Relaxed structures: SnO2

In strained SnO2, one Sn atom in 8 was replaced by In or Bi. All runs used one cell of 24 atoms, in which the atoms and the lattice normal to the strained plane relaxed.

SnO2 (P42/mnm), under +3% of biaxial strain in the (001) plane, relaxed in LDA (GPAW) (doubtful):
{"group": "P4_2/mnm", "cell": {"a": 4.872, "c": 3.11}, "sites": [["O", "4g", 0.1933, 0.1933, 0.5], ["Sn", "2a", 0, 0, 0]]}

In substituting for Sn in SnO2 (P42/mnm), under +3% of biaxial strain in the (001) plane, 1 in 8, relaxed in LDA (GPAW) (doubtful):
{"group": "Immm", "cell": {"a": 6.89, "b": 6.89, "c": 12.522}, "sites": [["In", "2d", 0, 0.5, 0], ["O", "4e", 0.1929, 0, 0], ["O", "4f", 0.1892, 0, 0.5], ["O", "8l", 0, 0.3003, 0.1307], ["O", "8l", 0, 0.3077, 0.3753], ["O", "8m", 0.1939, 0, 0.2515], ["Sn", "2b", 0, 0.5, 0.5], ["Sn", "4i", 0, 0, 0.126], ["Sn", "4i", 0, 0, 0.3761], ["Sn", "4j", 0, 0.5, 0.2497]]}

Bi substituting for Sn in SnO2 (P42/mnm), under +3% of biaxial strain in the (001) plane, 1 in 8, relaxed in LDA (GPAW) (doubtful):
{"group": "Immm", "cell": {"a": 6.89, "b": 6.89, "c": 12.668}, "sites": [["Bi", "2d", 0, 0.5, 0], ["O", "4e", 0.1913, 0, 0], ["O", "4f", 0.1846, 0, 0.5], ["O", "8l", 0, 0.3005, 0.1335], ["O", "8l", 0, 0.3068, 0.3766], ["O", "8m", 0.1942, 0, 0.2505], ["Sn", "2b", 0, 0.5, 0.5], ["Sn", "4i", 0, 0, 0.1261], ["Sn", "4i", 0, 0, 0.3731], ["Sn", "4j", 0, 0.5, 0.2538]]}
